Monoclinic SrOBr from first principles

SrOBr was modelled from CaOBr (C2/m) by replacing Ca by Sr.

How was it computed?
Structure relaxed by HSE06+D3 in the program VASP. Relaxed separately: r2SCAN+D3(BJ) (our DFT code) and the machine-learned potential MACE-MPA-0+D3(BJ).

Computing times, on virtual CPUs of a shared AMD EPYC server
Method | k-points | One run
HSE06+D3 (VASP) | 4×4×2 | not given
r2SCAN+D3(BJ) (our DFT code) | 8×8×3 | 51 s on 1 CPU
mBEEF (VASP) | 8×8×3 | not given
rSCAN (GPAW) | 8×8×3 | not given
ωB97X (VASP) | 4×4×2 | not given
HSE06+BSE (VASP) | 8×8×3 | not given
MACE-MPA-0+D3(BJ) | n/a | under 1 s on 1 CPU
One run is the wall time to compute the 6-atom cell from scratch, at fixed geometry with those k-points, plus any analysis of its bands, orbitals and charges, which differs between methods. Semilocal runs correct the energies, forces and stresses of HSE06+D3 (VASP) for a coarse k-mesh, and a single run's time leaves them out. The time of a method with +BSE in its name includes its semilocal bands and screening, but not the run whose gap it borrows.

The formation energy's elemental references include the Br2 molecule. HSE06+D3 (VASP): In tests on layered crystals, this functional mostly had a layer's own lattice within 1%, but put the layers 2 to 3% too far apart. The HSE06+D3 k-mesh is coarse, which can put its gap about 0.05 eV off.

What does the calculation predict?
Property | HSE06+D3 | r2SCAN+D3(BJ) | MACE-MPA-0+D3(BJ)
Band gap (eV) | 5.05 | 3.48 | n/a
Formation energy (eV/atom) | n/a | −2.341 | −2.312
Volume per atom (Å³) | 25.22 | 24.39 | 24.60
Bulk modulus (GPa) | n/a | n/a | 21
Highest TO phonon at Γ (cm⁻¹) | 921 | 854 | 954

In HSE06+D3 the gap is nearly direct; the valence edge is mainly O p and Br p. ωB97X typically makes a semiconductor's gap 4.2 eV too wide. The hybrid ωB97X in the program VASP disagrees on the band gap, giving 10.13 eV. Local-orbital LDA in the program SIESTA disagrees on the volume per atom, giving 22.38 Å³. Excitons were added by the Bethe-Salpeter equation (HSE06+BSE, in VASP), on r2SCAN bands moved rigidly to the gap of HSE06+D3. In tests, such excitons' binding energies lay 10 to 90% above those of published calculations. The ions are held still. In a polar crystal their screening weakens the real binding, at times severalfold if it is well under 1 eV. In HSE06+BSE, the lowest direct exciton's binding energy is 2.99 eV. The binding energy counts from the smallest direct gap, and that exciton is dark or weak.

What is known of its stability?
At 0 K, HSE06+D3 finds no imaginary vibration at the zone centre, though rVV10 in our DFT code finds almost no stiffness against one strain.

Where are the atoms?
data_SrOBr
_symmetry_space_group_name_H-M 'C2/m'
_symmetry_Int_Tables_number 12
_cell_length_a 6.695
_cell_length_b 4.781
_cell_length_c 9.499
_cell_angle_alpha 90
_cell_angle_beta 95.59
_cell_angle_gamma 90
loop_
_atom_site_label
_atom_site_fract_x
_atom_site_fract_y
_atom_site_fract_z
O1 0 0.3447 0
Sr1 0.8075 0 0.1579
Br1 0.2172 0 0.3308

Sr has 3 Br at 3.00 to 3.06 and 4 O at 2.54 to 2.65 Å.